Relaxed structures: HfZr2TiO8

Shear strain was applied to HfZr2TiO8 between [010] and [100]. The strain is the decrease of the right angle between them, in hundredths of a radian. Indices refer to the conventional cell of the ordered crystal (C222). On the tetragonal axes of the simpler crystal in which Ti and Hf aren't told apart, [010] is of the type <001> and [100] is of the type <110>. Only the atoms relaxed in the strained cells.

HfZr2TiO8 (C222), relaxed in PBEsol (VASP):
{"group": "C222", "cell": {"a": 5.557, "b": 10.387, "c": 5.563}, "sites": [["Hf", "2c", 0, 0.5, 0.5], ["O", "4g", 0, 0.194, 0], ["O", "4h", 0, 0.3003, 0.5], ["O", "8l", 0.2439, 0.0415, 0.2422], ["Ti", "2a", 0, 0, 0], ["Zr", "4k", 0.25, 0.25, 0.2454]]}

HfZr2TiO8 (C222), relaxed in SCAN (VASP):
{"group": "C222", "cell": {"a": 5.563, "b": 10.407, "c": 5.564}, "sites": [["Hf", "2c", 0, 0.5, 0.5], ["O", "4g", 0, 0.1938, 0], ["O", "4h", 0, 0.3009, 0.5], ["O", "8l", 0.2444, 0.0412, 0.2428], ["Ti", "2a", 0, 0, 0], ["Zr", "4k", 0.25, 0.25, 0.2456]]}

HfZr2TiO8 (C222), relaxed in rev-vdW-DF2 (CP2K):
{"group": "C222", "cell": {"a": 5.592, "b": 10.442, "c": 5.597}, "sites": [["Hf", "2c", 0, 0.5, 0.5], ["O", "4g", 0, 0.194, 0], ["O", "4h", 0, 0.3011, 0.5], ["O", "8l", 0.2445, 0.0407, 0.2427], ["Ti", "2a", 0, 0, 0], ["Zr", "4k", 0.25, 0.25, 0.2455]]}

HfZr2TiO8 (C222), +1.5% shear strain between [010] and [100], relaxed in PBEsol (VASP):
{"group": "P2", "cell": {"a": 5.557, "b": 5.563, "c": 5.853, "beta": 117.48}, "sites": [["Hf", "1c", 0.5, 0.4967, 0], ["O", "2e", 0.1957, 0.0036, 0.388], ["O", "2e", 0.204, 0.2386, 0.9168], ["O", "2e", 0.2838, 0.7543, 0.0829], ["O", "2e", 0.299, 0.5034, 0.6006], ["Ti", "1a", 0, 0.9969, 0], ["Zr", "1b", 0, 0.2487, 0.5], ["Zr", "1d", 0.5, 0.7579, 0.5]]}

HfZr2TiO8 (C222), +1.5% shear strain between [010] and [100], relaxed in rev-vdW-DF2 (CP2K):
{"group": "P2", "cell": {"a": 5.592, "b": 5.597, "c": 5.886, "beta": 117.5}, "sites": [["Hf", "1c", 0.5, 0.4962, 0], ["O", "2e", 0.1963, 0.0042, 0.3879], ["O", "2e", 0.2052, 0.2392, 0.9183], ["O", "2e", 0.2832, 0.7531, 0.0813], ["O", "2e", 0.2993, 0.5039, 0.6022], ["Ti", "1a", 0, 0.9964, 0], ["Zr", "1b", 0, 0.2489, 0.5], ["Zr", "1d", 0.5, 0.7577, 0.5]]}

HfZr2TiO8 (C222), +3% shear strain between [010] and [100], relaxed in PBEsol (VASP):
{"group": "P2", "cell": {"a": 5.557, "b": 5.563, "c": 5.817, "beta": 116.8}, "sites": [["Hf", "1c", 0.5, 0.4934, 0], ["O", "2e", 0.1975, 0.0074, 0.3876], ["O", "2e", 0.2055, 0.2349, 0.9163], ["O", "2e", 0.2822, 0.7506, 0.0831], ["O", "2e", 0.2977, 0.507, 0.6009], ["Ti", "1a", 0, 0.9937, 0], ["Zr", "1b", 0, 0.252, 0.5], ["Zr", "1d", 0.5, 0.7612, 0.5]]}

HfZr2TiO8 (C222), +3% shear strain between [010] and [100], relaxed in rev-vdW-DF2 (CP2K):
{"group": "P2", "cell": {"a": 5.592, "b": 5.597, "c": 5.849, "beta": 116.83}, "sites": [["Hf", "1c", 0.5, 0.4935, 0], ["O", "2e", 0.1974, 0.0072, 0.3875], ["O", "2e", 0.2063, 0.236, 0.9179], ["O", "2e", 0.2821, 0.7502, 0.0812], ["O", "2e", 0.2988, 0.5066, 0.6025], ["Ti", "1a", 0, 0.9936, 0], ["Zr", "1b", 0, 0.252, 0.5], ["Zr", "1d", 0.5, 0.7609, 0.5]]}

HfZr2TiO8 (C222), +4.5% shear strain between [010] and [100], relaxed in PBEsol (VASP):
{"group": "P2", "cell": {"a": 5.558, "b": 5.563, "c": 5.78, "beta": 116.13}, "sites": [["Hf", "1c", 0.5, 0.4902, 0], ["O", "2e", 0.199, 0.0111, 0.3872], ["O", "2e", 0.2068, 0.2313, 0.9156], ["O", "2e", 0.2807, 0.747, 0.0835], ["O", "2e", 0.2966, 0.5104, 0.6014], ["Ti", "1a", 0, 0.9906, 0], ["Zr", "1b", 0, 0.2552, 0.5], ["Zr", "1d", 0.5, 0.7644, 0.5]]}

HfZr2TiO8 (C222), +4.5% shear strain between [010] and [100], relaxed in SCAN (VASP):
{"group": "P2", "cell": {"a": 5.564, "b": 5.564, "c": 5.79, "beta": 116.11}, "sites": [["Hf", "1c", 0.5, 0.49, 0], ["O", "2e", 0.1982, 0.0106, 0.3868], ["O", "2e", 0.2073, 0.2322, 0.9163], ["O", "2e", 0.2812, 0.7468, 0.0829], ["O", "2e", 0.2977, 0.5101, 0.6026], ["Ti", "1a", 0, 0.9905, 0], ["Zr", "1b", 0, 0.2558, 0.5], ["Zr", "1d", 0.5, 0.7644, 0.5]]}

HfZr2TiO8 (C222), +4.5% shear strain between [010] and [100], relaxed in rev-vdW-DF2 (CP2K):
{"group": "P2", "cell": {"a": 5.593, "b": 5.597, "c": 5.812, "beta": 116.15}, "sites": [["Hf", "1c", 0.5, 0.4901, 0], ["O", "2e", 0.1984, 0.0104, 0.3871], ["O", "2e", 0.2077, 0.2324, 0.9172], ["O", "2e", 0.281, 0.7471, 0.0816], ["O", "2e", 0.298, 0.5098, 0.603], ["Ti", "1a", 0, 0.9905, 0], ["Zr", "1b", 0, 0.2556, 0.5], ["Zr", "1d", 0.5, 0.7644, 0.5]]}
